Crystal record: BaCaC4N4S4 (C2)

BaCaC4N4S4 was built from PbC2N2S2 (C2/c) by replacing 50% of the Pb by Ba in an ordered pattern, then replacing Ba by Ca, then replacing Pb by Ba.

The geometry is from HSE06 (our DFT code, 420 eV cutoff) under symmetry constraints. Values from r2SCAN (our DFT code) and the machine-learned potential PET-OMAD-S follow a separate relaxation.

Computing times, on virtual CPUs of a shared AMD EPYC server
Method | k-points | One run
HSE06 (our DFT code) | 3×3×2 | 86 s on 1 CPU
r2SCAN (our DFT code) | 5×5×4 | 76 s on 1 CPU
SCAN (VASP) | 5×5×4 | not given
DSH (VASP) | 3×3×2 | not given
PET-OMAD-S | n/a | under 1 s on 1 CPU
One run is the wall time to compute the 14-atom cell from scratch, at fixed geometry with those k-points, plus any analysis of its bands, orbitals and charges, which differs between methods. One run of DSH (VASP) leaves out the run for its permittivity. Semilocal runs correct the energies, forces and stresses of HSE06 (our DFT code) for a coarse k-mesh, and a single run's time leaves them out.

The formation energy's elemental references include diamond-cubic C and the S8 molecule. The HSE06 k-mesh is coarse, which can put its gap about 0.05 eV off.

Monoclinic, C2 (No. 5), with a = 10.576 Å, b = 6.487 Å, c = 8.286 Å, β = 91.4°
C 4c (0.3786, 0.144, 0.163), 4c (0.1162, 0.355, 0.365)
N 4c (0.4343, 0.279, 0.227), 4c (0.0618, 0.204, 0.326)
S 4c (0.3052, 0.059, 0.580), 4c (0.3012, 0.960, 0.072)
Ca 2b (0, 0.906, 1/2)
Ba 2a (0, 0.094, 0)

At 0 K, HSE06 finds no imaginary vibration at the zone centre.

Property | Method and value
Band gap (eV) | HSE06 gives 4.70, r2SCAN gives 3.91
Formation energy (eV/atom) | HSE06 gives −0.473, r2SCAN gives −0.590, PET-OMAD-S gives −0.450
Volume per atom (Å³) | HSE06 gives 20.30, r2SCAN gives 19.71, PET-OMAD-S gives 19.07
Bulk modulus (GPa) | PET-OMAD-S gives 23
Harmonic-mean electron mass (m_e) | r2SCAN gives 1.425

In HSE06 the gap is nearly direct. AK13 in the program VASP disagrees on the harmonic-mean electron mass, giving 2.854 m_e. The hybrid DSH in the program VASP disagrees on the band gap, giving 6.22 eV.